Relaxed structures: WMoP2Br2

Hydrostatic pressure was applied to WMoP2Br2. The atoms and the lattice relaxed at each pressure.

WMoP2Br2 (P-6m2), at 1 GPa, relaxed in PBE+D3(BJ) (VASP):
{"group": "P-6m2", "cell": {"a": 3.183, "c": 12.11}, "sites": [["Br", "2h", "1/3", "2/3", 0.1548], ["Mo", "1a", 0, 0, 0], ["P", "2g", 0, 0, 0.3672], ["W", "1d", "1/3", "2/3", 0.5]]}

WMoP2Br2 (P-6m2), at 2 GPa, relaxed in PBE+D3(BJ) (VASP):
{"group": "P-6m2", "cell": {"a": 3.171, "c": 12.053}, "sites": [["Br", "2h", "1/3", "2/3", 0.1555], ["Mo", "1a", 0, 0, 0], ["P", "2g", 0, 0, 0.3663], ["W", "1d", "1/3", "2/3", 0.5]]}

WMoP2Br2 (P-6m2), at 4 GPa, relaxed in PBE+D3(BJ) (VASP):
{"group": "P-6m2", "cell": {"a": 3.149, "c": 11.953}, "sites": [["Br", "2h", "1/3", "2/3", 0.1568], ["Mo", "1a", 0, 0, 0], ["P", "2g", 0, 0, 0.3648], ["W", "1d", "1/3", "2/3", 0.5]]}
